Crystal record: MgTlGe (P63mc)

MgTlGe was modelled from LiTlGe (P63mc; itself made from LiGaGe by substitution) by replacing Li by Mg.

Method
Quantum ESPRESSO relaxed the cell in PBEsol, with GBRV 1.5 ultrasoft PBEsol pseudopotentials, cutoffs of 45 Ry for the orbitals and 360 Ry for the density, and Gaussian smearing of 0.1 eV. A copy was also relaxed with the machine-learned potential PET-MAD-S 1.6 and PW91 (GPAW).

Computing times, on virtual CPUs of a shared server
Method | k-points | One run
PBEsol (Quantum ESPRESSO) | 9×9×5 | 2.1 min on 2 CPUs
PW91 (GPAW) | 9×9×5 | not given
r2SCAN (VASP) | 9×9×5 | not given
PET-MAD-S 1.6 | n/a | under 1 s on 1 CPU
One run is the wall time to compute the 6-atom cell from scratch, at fixed geometry with those k-points, plus any analysis of its bands, orbitals and charges, which differs between methods.

The density of states is a broadened average over interpolated bands, and can be 20% or more from the value at the Fermi level itself.

Structure
data_MgTlGe
_symmetry_space_group_name_H-M 'P63mc'
_symmetry_Int_Tables_number 186
_cell_length_a 4.47
_cell_length_b 4.47
_cell_length_c 8.505
_cell_angle_alpha 90
_cell_angle_beta 90
_cell_angle_gamma 120
loop_
_atom_site_label
_atom_site_fract_x
_atom_site_fract_y
_atom_site_fract_z
Mg1 0 0 0.2868
Ge1 0.3333 0.6667 0.4047
Tl1 0.3333 0.6667 0.0585

Properties
Method | Formation energy (eV/atom) | Volume per atom (Å³) | Density of states at E_F (states/eV per atom)
PBEsol | 0.107 | 24.52 | 0.44
PET-MAD-S 1.6 | 0.117 | 26.51 | n/a
PW91 | n/a | 26.45 | 0.46

It has no band gap in PBEsol.

Stability
At 0 K, PET-MAD-S 1.6 finds a vibration that is very soft or unstable. In PBEsol it is unstable against its elements.